Computed properties of FePtPd2Ni2 (C2)

The starting structure is that of PdNi (R-3m), with 1/3 of the Ni replaced by Fe and 1/3 of the Pd replaced by Pt in one ordered arrangement.

The geometry is from PBEsol (VASP, 450 eV cutoff) under symmetry constraints. Single-point runs followed with r2SCAN (VASP). Values from the machine-learned potential MACE-MPA-0 follow a separate relaxation.

Computing times, on virtual CPUs of a shared server
Method | k-points | One run
PBEsol (VASP) | 10×10×9 | 3.7 min on 4 CPUs
r2SCAN (VASP) | 10×10×9 | 7.3 min on 16 CPUs
MACE-MPA-0 | n/a | under 1 s on 1 CPU
One run is the wall time to compute the 6-atom cell from scratch, at fixed geometry with those k-points, plus any analysis of its bands, orbitals and charges, which differs between methods.

The density of states is a broadened average over interpolated bands, and can be 20% or more from the value at the Fermi level itself. Bulk FePtPd2Ni2 was computed with parallel spins. At its relaxed geometry under PBEsol, the lower of two antiparallel starts ends about 35 meV per magnetic atom higher, and no other order was tried.

Property | PBEsol | MACE-MPA-0 | r2SCAN
Formation energy (eV/atom) | −0.032 | −0.047 | n/a
Spin moment per atom (μB) | 0.87 | n/a | 0.96
Volume per atom (Å³) | 12.97 | 13.71 | n/a
Bulk modulus (GPa) | n/a | 190 | n/a
Density of states at E_F (states/eV per atom) | 1.00 | n/a | 0.76

It has no band gap in PBEsol, and the states at the Fermi level are mainly Ni d and Pd d.

At 0 K, MACE-MPA-0 finds no imaginary vibration in a supercell of 48 atoms.

The crystal is monoclinic (C2). Its primitive cell in POSCAR format:
FePtPd2Ni2
1.0
2.308 -4.0064 0.0047
2.308 4.0064 0.0047
-1.5302 0 4.2037
Fe Ni Pd Pt
1 2 2 1
Direct
0.997 0.003 0
0.6674 0.3326 0
0.3353 0.6647 0
0.5003 0.4997 0.5
0.1673 0.8327 0.5
0.8326 0.1674 0.5